Relaxed structures: Cs2MoCl4I2

One point defect at a time was put into Cs2MoCl4I2: Cl vacancy; Cs vacancy. The perfect cell has 36 atoms. Its lattice was held, and the atoms relaxed.

Cs2MoCl4I2 (I4/mmm), spin-polarized, relaxed in r2SCAN:
{"group": "I4/mmm", "cell": {"a": 7.842, "c": 10.592}, "sites": [["Cl", "8h", 0.2145, 0.2145, 0], ["Cs", "4d", 0, 0.5, 0.25], ["I", "4e", 0, 0, 0.2653], ["Mo", "2a", 0, 0, 0]]}

Cs2MoCl4I2 (I4/mmm), spin-polarized, relaxed in PBEsol:
{"group": "I4/mmm", "cell": {"a": 7.743, "c": 9.931}, "sites": [["Cl", "8h", 0.2169, 0.2169, 0], ["Cs", "4d", 0, 0.5, 0.25], ["I", "4e", 0, 0, 0.2762], ["Mo", "2a", 0, 0, 0]]}

A neutral Cl vacancy in Cs2MoCl4I2 (I4/mmm), 36-atom cell, spin-polarized, relaxed in r2SCAN:
{"group": "Imm2", "cell": {"a": 11.09, "b": 21.185, "c": 11.09}, "sites": [["Cl", "2a", 0, 0, 0.2146], ["Cl", "2b", 0, 0.5, 0.2173], ["Cl", "2b", 0, 0.5, 0.7887], ["Cl", "4c", 0.1835, 0, 0.9164], ["Cl", "4c", 0.2143, 0.5, 0.0008], ["Cl", "4d", 0, 0.2469, 0.2884], ["Cl", "4d", 0, 0.251, 0.724], ["Cl", "8e", 0.2178, 0.2512, 0.5053], ["Cs", "8e", 0.2415, 0.3597, 0.2479], ["Cs", "8e", 0.2448, 0.3658, 0.7628], ["I", "4d", 0, 0.1164, 0.511], ["I", "4d", 0, 0.1303, 0.0047], ["I", "4d", 0, 0.3673, 0.004], ["I", "4d", 0, 0.3838, 0.5038], ["Mo", "2a", 0, 0, 0.0095], ["Mo", "2b", 0, 0.5, 0.0039], ["Mo", "4d", 0, 0.2501, 0.5065]]}

A neutral Cl vacancy in Cs2MoCl4I2 (I4/mmm), 36-atom cell, spin-polarized, relaxed in PBEsol:
{"group": "Imm2", "cell": {"a": 10.95, "b": 19.861, "c": 10.95}, "sites": [["Cl", "2a", 0, 0, 0.225], ["Cl", "2b", 0, 0.5, 0.2185], ["Cl", "2b", 0, 0.5, 0.7839], ["Cl", "4c", 0.1923, 0, 0.9376], ["Cl", "4c", 0.2174, 0.5, 0.0005], ["Cl", "4d", 0, 0.2461, 0.2859], ["Cl", "4d", 0, 0.2504, 0.7226], ["Cl", "8e", 0.2183, 0.2518, 0.5029], ["Cs", "8e", 0.2404, 0.3641, 0.2446], ["Cs", "8e", 0.244, 0.3695, 0.7605], ["I", "4d", 0, 0.1109, 0.5101], ["I", "4d", 0, 0.1364, 0.0046], ["I", "4d", 0, 0.3613, 0.0013], ["I", "4d", 0, 0.3894, 0.5016], ["Mo", "2a", 0, 0, 0.0188], ["Mo", "2b", 0, 0.5, 0.0017], ["Mo", "4d", 0, 0.2503, 0.5043]]}

A neutral Cs vacancy in Cs2MoCl4I2 (I4/mmm), 36-atom cell, spin-polarized, relaxed in r2SCAN:
{"group": "I-42m", "cell": {"a": 11.09, "c": 21.185}, "sites": [["Cl", "16j", 0.0336, 0.2441, 0.8752], ["Cl", "16j", 0.0392, 0.2577, 0.3727], ["Cs", "2a", 0, 0, 0], ["Cs", "4c", 0, 0.5, 0], ["Cs", "4d", 0, 0.5, 0.25], ["Cs", "4e", 0, 0, 0.2547], ["I", "8i", 0.2466, 0.2466, 0.506], ["I", "8i", 0.248, 0.248, 0.7421], ["Mo", "8i", 0.2489, 0.2489, 0.8752]]}

A neutral Cs vacancy in Cs2MoCl4I2 (I4/mmm), 36-atom cell, spin-polarized, relaxed in PBEsol:
{"group": "I-42m", "cell": {"a": 10.95, "c": 19.861}, "sites": [["Cl", "16j", 0.0322, 0.2461, 0.877], ["Cl", "16j", 0.0365, 0.2561, 0.3744], ["Cs", "2a", 0, 0, 0], ["Cs", "4c", 0, 0.5, 0], ["Cs", "4d", 0, 0.5, 0.25], ["Cs", "4e", 0, 0, 0.2578], ["I", "8i", 0.2463, 0.2463, 0.5143], ["I", "8i", 0.248, 0.248, 0.7388], ["Mo", "8i", 0.2491, 0.2491, 0.8784]]}
